Relaxed structures: TiTa2WN4

The amount of Sb in TiTa2WN4 was varied, by putting it in place of one Ta atom (site 2 of 2) in cells of 32 and 16 atoms. In each cell the atoms and the lattice relaxed.

TiTa2WN4 (P3m1), relaxed in PBEsol:
{"group": "P3m1", "cell": {"a": 2.89, "c": 11.285}, "sites": [["N", "1c", "2/3", "1/3", 0.2493], ["N", "1c", "2/3", "1/3", 0.5036], ["N", "1c", "2/3", "1/3", 0.7525], ["N", "1c", "2/3", "1/3", 0.9945], ["Ta", "1a", 0, 0, 0.1241], ["Ta", "1a", 0, 0, 0.3798], ["Ti", "1a", 0, 0, 0.6255], ["W", "1a", 0, 0, 0.8708]]}

TiTa2WN4 (P3m1), relaxed in r2SCAN+D3(BJ)-ATM+SOC:
{"group": "P3m1", "cell": {"a": 2.897, "c": 11.331}, "sites": [["N", "1c", "2/3", "1/3", 0.2488], ["N", "1c", "2/3", "1/3", 0.503], ["N", "1c", "2/3", "1/3", 0.7535], ["N", "1c", "2/3", "1/3", 0.9943], ["Ta", "1a", 0, 0, 0.1243], ["Ta", "1a", 0, 0, 0.3797], ["Ti", "1a", 0, 0, 0.6252], ["W", "1a", 0, 0, 0.8711]]}

TiTa2WN4 (P3m1), relaxed in HSE06:
{"group": "P3m1", "cell": {"a": 2.891, "c": 11.312}, "sites": [["N", "1c", "2/3", "1/3", 0.2486], ["N", "1c", "2/3", "1/3", 0.5033], ["N", "1c", "2/3", "1/3", 0.7542], ["N", "1c", "2/3", "1/3", 0.9936], ["Ta", "1a", 0, 0, 0.1243], ["Ta", "1a", 0, 0, 0.3798], ["Ti", "1a", 0, 0, 0.6251], ["W", "1a", 0, 0, 0.871]]}

Sb substituting for Ta (site 2 of 2) in TiTa2WN4 (P3m1), 12.5% Sb, relaxed in r2SCAN:
{"group": "P3m1", "cell": {"a": 5.814, "c": 11.474}, "sites": [["N", "1b", "1/3", "2/3", 0.2501], ["N", "1b", "1/3", "2/3", 0.4993], ["N", "1b", "1/3", "2/3", 0.7546], ["N", "1b", "1/3", "2/3", 0.9916], ["N", "3d", 0.334, 0.167, 0.9925], ["N", "3d", 0.3344, 0.1672, 0.7554], ["N", "3d", 0.3468, 0.1734, 0.2387], ["N", "3d", 0.3518, 0.1759, 0.5128], ["Sb", "1a", 0, 0, 0.3935], ["Ta", "1a", 0, 0, 0.1226], ["Ta", "3d", 0.5003, 0.0007, 0.3779], ["Ta", "3d", 0.5014, 0.0027, 0.1212], ["Ti", "1a", 0, 0, 0.631], ["Ti", "3d", 0.5007, 0.0014, 0.6259], ["W", "1a", 0, 0, 0.8717], ["W", "3d", 0.0007, 0.5004, 0.8708]]}

Sb substituting for Ta (site 2 of 2) in TiTa2WN4 (P3m1), 12.5% Sb, relaxed in PBEsol:
{"group": "P3m1", "cell": {"a": 5.791, "c": 11.403}, "sites": [["N", "1b", "1/3", "2/3", 0.2501], ["N", "1b", "1/3", "2/3", 0.5005], ["N", "1b", "1/3", "2/3", 0.7535], ["N", "1b", "1/3", "2/3", 0.9919], ["N", "3d", 0.3341, 0.167, 0.9928], ["N", "3d", 0.3342, 0.1671, 0.7543], ["N", "3d", 0.3472, 0.1736, 0.2392], ["N", "3d", 0.3531, 0.1765, 0.5135], ["Sb", "1a", 0, 0, 0.3919], ["Ta", "1a", 0, 0, 0.1225], ["Ta", "3d", 0.5003, 0.0007, 0.3783], ["Ta", "3d", 0.5012, 0.0025, 0.1211], ["Ti", "1a", 0, 0, 0.6306], ["Ti", "3d", 0.5008, 0.0015, 0.6262], ["W", "1a", 0, 0, 0.8714], ["W", "3d", 0.0006, 0.5003, 0.8705]]}

Sb substituting for Ta (site 2 of 2) in TiTa2WN4 (P3m1), 12.5% Sb, relaxed in r2SCAN+D3(BJ)-ATM+SOC:
{"group": "P3m1", "cell": {"a": 5.802, "c": 11.448}, "sites": [["N", "1b", "1/3", "2/3", 0.2502], ["N", "1b", "1/3", "2/3", 0.4995], ["N", "1b", "1/3", "2/3", 0.7542], ["N", "1b", "1/3", "2/3", 0.9917], ["N", "3d", 0.334, 0.167, 0.9926], ["N", "3d", 0.3344, 0.1672, 0.7551], ["N", "3d", 0.3466, 0.1733, 0.2389], ["N", "3d", 0.3516, 0.1758, 0.5128], ["Sb", "1a", 0, 0, 0.3934], ["Ta", "1a", 0, 0, 0.1226], ["Ta", "3d", 0.5003, 0.0007, 0.378], ["Ta", "3d", 0.5013, 0.0026, 0.1212], ["Ti", "1a", 0, 0, 0.631], ["Ti", "3d", 0.5006, 0.0011, 0.626], ["W", "1a", 0, 0, 0.8717], ["W", "3d", 0.0007, 0.5003, 0.8708]]}

Sb substituting for Ta (site 2 of 2) in TiTa2WN4 (P3m1), 12.5% Sb, relaxed in HSE06:
{"group": "P3m1", "cell": {"a": 5.79, "c": 11.423}, "sites": [["N", "1b", "1/3", "2/3", 0.2501], ["N", "1b", "1/3", "2/3", 0.4996], ["N", "1b", "1/3", "2/3", 0.7547], ["N", "1b", "1/3", "2/3", 0.991], ["N", "3d", 0.334, 0.167, 0.9919], ["N", "3d", 0.3344, 0.1672, 0.7555], ["N", "3d", 0.3467, 0.1734, 0.2389], ["N", "3d", 0.3516, 0.1758, 0.5129], ["Sb", "1a", 0, 0, 0.3941], ["Ta", "1a", 0, 0, 0.1229], ["Ta", "3d", 0.5003, 0.0007, 0.3781], ["Ta", "3d", 0.5014, 0.0028, 0.1212], ["Ti", "1a", 0, 0, 0.6309], ["Ti", "3d", 0.5006, 0.0011, 0.6259], ["W", "1a", 0, 0, 0.8716], ["W", "3d", 0.0006, 0.5003, 0.8706]]}

Sb substituting for Ta (site 2 of 2) in TiTa2WN4 (P3m1), 25% Sb, relaxed in r2SCAN:
16
Lattice="2.9348 0 -0.0002 -1.4674 2.5416 0.0002 -0.0015 0.0009 23.8867" pbc="T T T"
Ta 1.365 2.492 1.063
N 1.365 0.797 2.296
Sb 1.365 0.797 4.421
N 1.363 0.799 6.85
Ti 1.362 2.493 7.821
N 1.362 0.799 9.465
W 1.362 2.493 10.739
N 1.362 0.799 12.14
Ta 1.363 2.493 13.601
N 1.363 0.799 15.01
Ta 1.363 2.493 16.49
N 1.363 0.798 17.881
Ti 1.363 2.493 19.266
N 1.363 0.798 20.738
W 1.363 2.493 22.064
N 1.363 0.798 23.4

Sb substituting for Ta (site 2 of 2) in TiTa2WN4 (P3m1), 25% Sb, relaxed in PBEsol:
16
Lattice="2.9205 0 0.0001 -1.4603 2.5293 -0.0001 0.0004 -0.0003 23.6772" pbc="T T T"
Ta 1.357 2.48 1.068
N 1.357 0.794 2.293
Sb 1.357 0.794 4.44
N 1.358 0.794 6.749
Ti 1.358 2.48 7.753
N 1.358 0.794 9.347
W 1.358 2.48 10.623
N 1.358 0.794 12.024
Ta 1.358 2.48 13.471
N 1.358 0.794 14.879
Ta 1.358 2.48 16.345
N 1.358 0.794 17.732
Ti 1.358 2.48 19.106
N 1.357 0.794 20.542
W 1.357 2.48 21.877
N 1.357 0.794 23.216

Sb substituting for Ta (site 2 of 2) in TiTa2WN4 (P3m1), 25% Sb, relaxed in r2SCAN+D3(BJ)-ATM+SOC:
16
Lattice="2.9278 0 -0.0002 -1.4639 2.5356 0.0002 -0.002 0.0012 23.781" pbc="T T T"
Ta 1.362 2.485 1.073
N 1.362 0.795 2.302
Sb 1.362 0.795 4.43
N 1.359 0.797 6.792
Ti 1.359 2.487 7.779
N 1.358 0.797 9.398
W 1.359 2.487 10.676
N 1.359 0.797 12.077
Ta 1.359 2.487 13.533
N 1.359 0.797 14.94
Ta 1.359 2.487 16.416
N 1.359 0.797 17.805
Ti 1.359 2.487 19.187
N 1.36 0.797 20.647
W 1.36 2.487 21.976
N 1.36 0.796 23.313
